Orthorhombic Li2HgSiS2Se2 from first principles

This crystal was built from Cu2HgSiS2Se2 (Fmm2) by replacing Cu by Li, then rearranging the Li and Hg atoms into a pattern of space group Ama2.

How was it computed?
We optimised the atoms and lattice with plane-wave HSE06 in VASP, keeping the symmetry. For comparison we relaxed it with r2SCAN (VASP) and the machine-learned potential PET-OMat-S.

Computing times, on virtual CPUs of a shared Intel Xeon server
Method | k-points | One run
HSE06 (VASP) | 3×3×2 | not given
r2SCAN (VASP) | 4×4×3 | not given
TASK (GPAW) | 4×4×3 | 6.2 min on 6 CPUs
PBE0 (VASP) | 2×2×2 | not given
PET-OMat-S | n/a | under 1 s on 1 CPU
One run is the wall time to compute the 16-atom cell from scratch, at fixed geometry with those k-points, plus any analysis of its bands, orbitals and charges, which differs between methods. Semilocal runs correct the energies, forces and stresses of HSE06 (VASP) for a coarse k-mesh, and a single run's time leaves them out.

Spin-orbit coupling is left out of the properties listed below, though the crystal holds Hg. The formation energy's elemental references include the S8 molecule. The HSE06 k-mesh is coarse, which can put its gap about 0.05 eV off.

Where are the atoms?
data_Li2HgSiS2Se2
_symmetry_space_group_name_H-M 'Ama2'
_symmetry_Int_Tables_number 40
_cell_length_a 8.187
_cell_length_b 8.196
_cell_length_c 10.826
_cell_angle_alpha 90
_cell_angle_beta 90
_cell_angle_gamma 90
loop_
_atom_site_label
_atom_site_fract_x
_atom_site_fract_y
_atom_site_fract_z
Si1 0.25 0.2585 0.485
S1 0.0329 0.2387 0.3761
Li1 0 0 0.2401
Hg1 0 0 0.7537
Se1 0.75 0.0238 0.1075
Se2 0.25 0.0162 0.595
Li2 0.25 0.2375 0.9776

What does the calculation predict?
Method | Band gap (eV) | Formation energy (eV/atom) | Volume per atom (Å³) | Bulk modulus (GPa)
HSE06 | 2.32 | −0.876 | 22.70 | n/a
r2SCAN | 1.69 | −0.905 | 22.68 | n/a
PET-OMat-S | n/a | −0.776 | 23.27 | 34

In HSE06 the gap is direct in this ordered cell; the valence edge is mainly Se p. PBE0 typically makes a semiconductor's gap 0.5 eV too wide. The hybrid PBE0 in the program VASP disagrees on the band gap, giving 3.00 eV.

What is known of its stability?
At 0 K, PET-OMat-S finds no imaginary vibration in a supercell of 64 atoms. In HSE06 another ordering, of space group Fmm2, lies 13 meV/atom lower.